Relaxed structures: TiCoBi

Films of TiCoBi with (110) faces were cut to different thicknesses. Each has the bulk's composition, and bare surfaces. The in-plane lattice was held at the bulk's, and all atoms relaxed.

The (110) surface of TiCoBi (F-43m), 4.2 Å film, relaxed in r2SCAN (VASP):
6
Lattice="5.9892 0 0 0 4.235 0 0 0 15.1033" pbc="T T F"
Bi 0.009 2.117 6.061
Co 4.453 0 6.796
Ti 3.024 2.117 6.905
Ti 0.03 0 8.198
Co 1.459 2.117 8.307
Bi 3.004 0 9.042

The (110) surface of TiCoBi (F-43m), 4.2 Å film, relaxed in PBEsol (VASP):
6
Lattice="5.9489 0 0 0 4.2065 0 0 0 15.1033" pbc="T T F"
Bi 0.013 2.103 6.085
Co 4.417 0 6.786
Ti 3.006 2.103 6.89
Ti 0.032 0 8.213
Co 1.443 2.103 8.317
Bi 2.987 0 9.018

The (110) surface of TiCoBi (F-43m), 6.3 Å film, relaxed in r2SCAN (VASP):
9
Lattice="5.9892 0 0 0 4.235 0 0 0 17.2065" pbc="T T F"
Bi 0.134 2.117 6.212
Co 4.475 0 6.688
Ti 3.126 2.117 6.685
Bi 2.769 0 8.603
Ti 5.754 0 8.603
Co 1.462 2.117 8.603
Co 4.475 0 10.519
Ti 3.126 2.117 10.522
Bi 0.134 2.117 10.995

The (110) surface of TiCoBi (F-43m), 6.3 Å film, relaxed in PBEsol (VASP):
9
Lattice="5.9489 0 0 0 4.2065 0 0 0 17.2065" pbc="T T F"
Bi 0.14 2.103 6.227
Co 4.442 0 6.689
Ti 3.113 2.103 6.698
Bi 2.746 0 8.603
Ti 5.714 0 8.603
Co 1.432 2.103 8.603
Co 4.442 0 10.517
Ti 3.113 2.103 10.509
Bi 0.14 2.103 10.98

The (110) surface of TiCoBi (F-43m), 8.4 Å film, relaxed in r2SCAN (VASP):
12
Lattice="5.9892 0 0 0 4.235 0 0 0 19.3098" pbc="T T F"
Bi 0.123 2.117 6.143
Co 4.494 0 6.72
Ti 3.086 2.117 6.729
Ti 5.9 0 8.432
Co 1.474 2.117 8.485
Bi 2.891 0 8.75
Bi 5.886 2.117 10.56
Co 4.468 0 10.824
Ti 2.905 2.117 10.878
Ti 0.092 0 12.581
Co 1.499 2.117 12.59
Bi 3.118 0 13.167

The (110) surface of TiCoBi (F-43m), 8.4 Å film, relaxed in PBEsol (VASP):
12
Lattice="5.9489 0 0 0 4.2065 0 0 0 19.3098" pbc="T T F"
Bi 0.121 2.103 6.173
Co 4.456 0 6.732
Ti 3.067 2.103 6.743
Ti 5.864 0 8.446
Co 1.463 2.103 8.489
Bi 2.875 0 8.759
Bi 5.849 2.103 10.551
Co 4.437 0 10.821
Ti 2.89 2.103 10.863
Ti 0.093 0 12.567
Co 1.482 2.103 12.577
Bi 3.096 0 13.137

The (110) surface of TiCoBi (F-43m), 10.5 Å film, relaxed in r2SCAN (VASP):
15
Lattice="5.9892 0 0 0 4.235 0 0 0 21.4131" pbc="T T F"
Bi 0.156 2.117 6.171
Co 4.519 0 6.688
Ti 3.122 2.117 6.696
Ti 5.866 0 8.495
Co 1.482 2.117 8.536
Bi 2.874 0 8.659
Co 4.424 0 10.707
Ti 2.984 2.117 10.707
Bi 5.967 2.117 10.707
Bi 2.874 0 12.754
Ti 5.866 0 12.918
Co 1.482 2.117 12.877
Co 4.519 0 14.725
Ti 3.122 2.117 14.717
Bi 0.156 2.117 15.242

The (110) surface of TiCoBi (F-43m), 10.5 Å film, relaxed in PBEsol (VASP):
15
Lattice="5.9489 0 0 0 4.2065 0 0 0 21.4131" pbc="T T F"
Bi 0.158 2.103 6.205
Co 4.483 0 6.706
Ti 3.105 2.103 6.721
Ti 5.827 0 8.516
Co 1.465 2.103 8.549
Bi 2.853 0 8.675
Co 4.398 0 10.707
Ti 2.966 2.103 10.707
Bi 5.931 2.103 10.707
Bi 2.853 0 12.738
Ti 5.827 0 12.897
Co 1.465 2.103 12.864
Co 4.483 0 14.707
Ti 3.105 2.103 14.692
Bi 0.158 2.103 15.208
